Relaxed structures: Ta3Au

In Ta3Au, one Au atom in 8 was replaced by Be, Y or Lu. All runs used one cell of 32 atoms, in which the atoms and the lattice relaxed.

Ta3Au (Pm-3n), relaxed in HSE12:
{"group": "Pm-3n", "cell": {"a": 5.214}, "sites": [["Au", "2a", 0, 0, 0], ["Ta", "6d", 0, 0.25, 0.5]]}

Be substituting for Au in Ta3Au (Pm-3n), 1 in 8, relaxed in r2SCAN:
{"group": "Im-3", "cell": {"a": 10.386}, "sites": [["Au", "6b", 0, 0, 0.5], ["Au", "8c", 0.25, 0.25, 0.25], ["Be", "2a", 0, 0, 0], ["Ta", "24g", 0, 0.1258, 0.2379], ["Ta", "24g", 0, 0.3758, 0.2545]]}

Be substituting for Au in Ta3Au (Pm-3n), 1 in 8, relaxed in PBEsol:
{"group": "Im-3", "cell": {"a": 10.323}, "sites": [["Au", "6b", 0, 0, 0.5], ["Au", "8c", 0.25, 0.25, 0.25], ["Be", "2a", 0, 0, 0], ["Ta", "24g", 0, 0.1256, 0.2387], ["Ta", "24g", 0, 0.3756, 0.2544]]}

Be substituting for Au in Ta3Au (Pm-3n), 1 in 8, relaxed in r2SCAN+SOC:
{"group": "Im-3", "cell": {"a": 10.376}, "sites": [["Au", "6b", 0, 0, 0.5], ["Au", "8c", 0.25, 0.25, 0.25], ["Be", "2a", 0, 0, 0], ["Ta", "24g", 0, 0.1256, 0.2388], ["Ta", "24g", 0, 0.3757, 0.254]]}

Be substituting for Au in Ta3Au (Pm-3n), 1 in 8, relaxed in HSE06:
{"group": "Im-3", "cell": {"a": 10.392}, "sites": [["Au", "6b", 0, 0, 0.5], ["Au", "8c", 0.25, 0.25, 0.25], ["Be", "2a", 0, 0, 0], ["Ta", "24g", 0, 0.1263, 0.2364], ["Ta", "24g", 0, 0.3763, 0.255]]}

Be substituting for Au in Ta3Au (Pm-3n), 1 in 8, relaxed in HSE12:
{"group": "Im-3", "cell": {"a": 10.389}, "sites": [["Au", "6b", 0, 0, 0.5], ["Au", "8c", 0.25, 0.25, 0.25], ["Be", "2a", 0, 0, 0], ["Ta", "24g", 0, 0.1265, 0.2361], ["Ta", "24g", 0, 0.3765, 0.2551]]}

Y substituting for Au in Ta3Au (Pm-3n), 1 in 8, relaxed in r2SCAN:
{"group": "Im-3", "cell": {"a": 10.474}, "sites": [["Au", "6b", 0, 0, 0.5], ["Au", "8c", 0.25, 0.25, 0.25], ["Ta", "24g", 0, 0.1275, 0.2547], ["Ta", "24g", 0, 0.3767, 0.2516], ["Y", "2a", 0, 0, 0]]}

Y substituting for Au in Ta3Au (Pm-3n), 1 in 8, relaxed in PBEsol:
{"group": "Im-3", "cell": {"a": 10.408}, "sites": [["Au", "6b", 0, 0, 0.5], ["Au", "8c", 0.25, 0.25, 0.25], ["Ta", "24g", 0, 0.1269, 0.2553], ["Ta", "24g", 0, 0.3764, 0.2513], ["Y", "2a", 0, 0, 0]]}

Y substituting for Au in Ta3Au (Pm-3n), 1 in 8, relaxed in r2SCAN+SOC:
{"group": "Im-3", "cell": {"a": 10.465}, "sites": [["Au", "6b", 0, 0, 0.5], ["Au", "8c", 0.25, 0.25, 0.25], ["Ta", "24g", 0, 0.1276, 0.2547], ["Ta", "24g", 0, 0.3766, 0.2518], ["Y", "2a", 0, 0, 0]]}

Y substituting for Au in Ta3Au (Pm-3n), 1 in 8, relaxed in HSE06:
{"group": "Im-3", "cell": {"a": 10.48}, "sites": [["Au", "6b", 0, 0, 0.5], ["Au", "8c", 0.25, 0.25, 0.25], ["Ta", "24g", 0, 0.1286, 0.2525], ["Ta", "24g", 0, 0.3771, 0.2533], ["Y", "2a", 0, 0, 0]]}

Y substituting for Au in Ta3Au (Pm-3n), 1 in 8, relaxed in HSE12:
{"group": "Im-3", "cell": {"a": 10.48}, "sites": [["Au", "6b", 0, 0, 0.5], ["Au", "8c", 0.25, 0.25, 0.25], ["Ta", "24g", 0, 0.1293, 0.2506], ["Ta", "24g", 0, 0.3775, 0.2542], ["Y", "2a", 0, 0, 0]]}

Lu substituting for Au in Ta3Au (Pm-3n), 1 in 8, relaxed in r2SCAN:
{"group": "Im-3", "cell": {"a": 10.46}, "sites": [["Au", "6b", 0, 0, 0.5], ["Au", "8c", 0.25, 0.25, 0.25], ["Lu", "2a", 0, 0, 0], ["Ta", "24g", 0, 0.1273, 0.2514], ["Ta", "24g", 0, 0.3765, 0.2523]]}

Lu substituting for Au in Ta3Au (Pm-3n), 1 in 8, relaxed in PBEsol:
{"group": "Im-3", "cell": {"a": 10.395}, "sites": [["Au", "6b", 0, 0, 0.5], ["Au", "8c", 0.25, 0.25, 0.25], ["Lu", "2a", 0, 0, 0], ["Ta", "24g", 0, 0.1266, 0.2527], ["Ta", "24g", 0, 0.3762, 0.2517]]}

Lu substituting for Au in Ta3Au (Pm-3n), 1 in 8, relaxed in r2SCAN+SOC:
{"group": "Im-3", "cell": {"a": 10.451}, "sites": [["Au", "6b", 0, 0, 0.5], ["Au", "8c", 0.25, 0.25, 0.25], ["Lu", "2a", 0, 0, 0], ["Ta", "24g", 0, 0.1273, 0.2515], ["Ta", "24g", 0, 0.3764, 0.2523]]}

Lu substituting for Au in Ta3Au (Pm-3n), 1 in 8, relaxed in HSE06:
{"group": "Im-3", "cell": {"a": 10.473}, "sites": [["Au", "6b", 0, 0, 0.5], ["Au", "8c", 0.25, 0.25, 0.25], ["Lu", "2a", 0, 0, 0], ["Ta", "24g", 0, 0.129, 0.2483], ["Ta", "24g", 0, 0.3773, 0.2544]]}

Lu substituting for Au in Ta3Au (Pm-3n), 1 in 8, relaxed in HSE12:
{"group": "Im-3", "cell": {"a": 10.472}, "sites": [["Au", "6b", 0, 0, 0.5], ["Au", "8c", 0.25, 0.25, 0.25], ["Lu", "2a", 0, 0, 0], ["Ta", "24g", 0, 0.1294, 0.2473], ["Ta", "24g", 0, 0.3777, 0.2549]]}
